Relaxed structures: Hf2InB2

Films of Hf2InB2 with (110) faces were cut to different thicknesses. Each has the bulk's composition, and bare surfaces. Indices refer to the conventional cell of the ordered crystal (Cmmm). The in-plane lattice was held at the bulk's, and all atoms relaxed.

Hf2InB2 (Cmmm), relaxed in PBEsol:
{"group": "Cmmm", "cell": {"a": 3.109, "b": 13.908, "c": 3.345}, "sites": [["B", "4j", 0, 0.2764, 0.5], ["Hf", "4i", 0, 0.1528, 0], ["In", "2c", 0, 0.5, 0.5]]}

Hf2InB2 (Cmmm), relaxed in r2SCAN+SOC:
{"group": "Cmmm", "cell": {"a": 3.114, "b": 14.161, "c": 3.356}, "sites": [["B", "4j", 0, 0.2755, 0.5], ["Hf", "4i", 0, 0.1538, 0], ["In", "2c", 0, 0.5, 0.5]]}

The (110) surface of Hf2InB2 (Cmmm), 6.1 Å film, relaxed in r2SCAN:
10
Lattice="3.3575 0 0 0 7.2629 0 0 0 18.1414" pbc="T T F"
Hf 0 2.018 6.513
B 1.679 3.524 6.845
In 1.679 6.99 7.545
B 1.679 2.596 8.287
Hf 0 4.414 8.364
Hf 0 1.466 9.778
B 1.679 3.284 9.855
In 1.679 6.153 10.597
B 1.679 2.356 11.296
Hf 0 3.862 11.629

The (110) surface of Hf2InB2 (Cmmm), 6.1 Å film, relaxed in PBEsol:
10
Lattice="3.3449 0 0 0 7.1255 0 0 0 18.1414" pbc="T T F"
Hf 0 2.062 6.513
B 1.672 3.579 6.882
In 1.672 6.842 7.455
B 1.672 2.575 8.274
Hf 0 4.379 8.449
Hf 0 1.39 9.693
B 1.672 3.194 9.868
In 1.672 6.052 10.687
B 1.672 2.19 11.259
Hf 0 3.707 11.629

The (110) surface of Hf2InB2 (Cmmm), 6.1 Å film, relaxed in r2SCAN+SOC:
10
Lattice="3.3558 0 0 0 7.2499 0 0 0 18.1414" pbc="T T F"
Hf 0 2.013 6.514
B 1.678 3.519 6.845
In 1.678 6.976 7.545
B 1.678 2.591 8.287
Hf 0 4.407 8.365
Hf 0 1.463 9.776
B 1.678 3.279 9.855
In 1.678 6.144 10.596
B 1.678 2.351 11.296
Hf 0 3.856 11.627

The (110) surface of Hf2InB2 (Cmmm), 9.1 Å film, relaxed in r2SCAN:
15
Lattice="3.3575 0 0 0 7.2629 0 0 0 21.1756" pbc="T T F"
Hf 0 2.181 6.506
B 1.679 3.728 6.915
In 1.679 6.894 7.226
B 1.679 2.675 8.264
Hf 0 4.448 8.518
Hf 0 1.391 9.54
B 1.679 3.115 9.903
In 1.679 6.226 10.588
B 1.679 2.074 11.272
Hf 0 3.797 11.635
Hf 0 0.741 12.658
B 1.679 2.513 12.911
In 1.679 5.558 13.95
B 1.679 1.46 14.26
Hf 0 3.007 14.67

The (110) surface of Hf2InB2 (Cmmm), 9.1 Å film, relaxed in PBEsol:
15
Lattice="3.3449 0 0 0 7.1255 0 0 0 21.1756" pbc="T T F"
Hf 0 2.193 6.525
B 1.672 3.754 6.942
In 1.672 6.75 7.2
B 1.672 2.673 8.271
Hf 0 4.421 8.564
Hf 0 1.371 9.514
B 1.672 3.09 9.92
In 1.672 6.108 10.588
B 1.672 2 11.255
Hf 0 3.72 11.661
Hf 0 0.67 12.612
B 1.672 2.417 12.905
In 1.672 5.466 13.975
B 1.672 1.336 14.233
Hf 0 2.898 14.65

The (110) surface of Hf2InB2 (Cmmm), 9.1 Å film, relaxed in r2SCAN+SOC:
15
Lattice="3.3558 0 0 0 7.2499 0 0 0 21.1756" pbc="T T F"
Hf 0 2.178 6.507
B 1.678 3.725 6.916
In 1.678 6.882 7.226
B 1.678 2.671 8.265
Hf 0 4.443 8.519
Hf 0 1.389 9.541
B 1.678 3.111 9.904
In 1.678 6.215 10.588
B 1.678 2.068 11.272
Hf 0 3.791 11.635
Hf 0 0.737 12.657
B 1.678 2.508 12.911
In 1.678 5.548 13.95
B 1.678 1.454 14.259
Hf 0 3.001 14.668

The (110) surface of Hf2InB2 (Cmmm), 12.1 Å film, relaxed in r2SCAN:
20
Lattice="3.3575 0 0 0 7.2629 0 0 0 24.2099" pbc="T T F"
Hf 0 2.171 6.515
B 1.679 3.728 6.902
In 1.679 6.868 7.175
B 1.679 2.698 8.269
Hf 0 4.459 8.502
Hf 0 1.41 9.536
B 1.679 3.149 9.916
In 1.679 6.207 10.517
B 1.679 2.087 11.269
Hf 0 3.766 11.662
Hf 0 0.731 12.548
B 1.679 2.41 12.941
In 1.679 5.554 13.693
B 1.679 1.348 14.294
Hf 0 3.088 14.674
Hf 0 0.039 15.708
B 1.679 1.799 15.941
In 1.679 4.893 17.035
B 1.679 0.769 17.308
Hf 0 2.326 17.695

The (110) surface of Hf2InB2 (Cmmm), 12.1 Å film, relaxed in PBEsol:
20
Lattice="3.3449 0 0 0 7.1255 0 0 0 24.2099" pbc="T T F"
Hf 0 2.184 6.536
B 1.672 3.755 6.933
In 1.672 6.741 7.147
B 1.672 2.693 8.279
Hf 0 4.438 8.544
Hf 0 1.395 9.525
B 1.672 3.131 9.931
In 1.672 6.106 10.528
B 1.672 2.041 11.267
Hf 0 3.713 11.674
Hf 0 0.699 12.536
B 1.672 2.372 12.943
In 1.672 5.431 13.682
B 1.672 1.281 14.279
Hf 0 3.017 14.685
Hf 0 7.1 15.666
B 1.672 1.719 15.931
In 1.672 4.797 17.062
B 1.672 0.657 17.277
Hf 0 2.228 17.674

The (110) surface of Hf2InB2 (Cmmm), 12.1 Å film, relaxed in r2SCAN+SOC:
20
Lattice="3.3558 0 0 0 7.2499 0 0 0 24.2099" pbc="T T F"
Hf 0 2.169 6.516
B 1.678 3.725 6.904
In 1.678 6.856 7.176
B 1.678 2.695 8.27
Hf 0 4.454 8.504
Hf 0 1.408 9.536
B 1.678 3.146 9.917
In 1.678 6.196 10.518
B 1.678 2.082 11.269
Hf 0 3.761 11.662
Hf 0 0.729 12.548
B 1.678 2.407 12.941
In 1.678 5.543 13.692
B 1.678 1.343 14.293
Hf 0 3.081 14.674
Hf 0 0.035 15.706
B 1.678 1.795 15.94
In 1.678 4.883 17.033
B 1.678 0.764 17.306
Hf 0 2.32 17.693
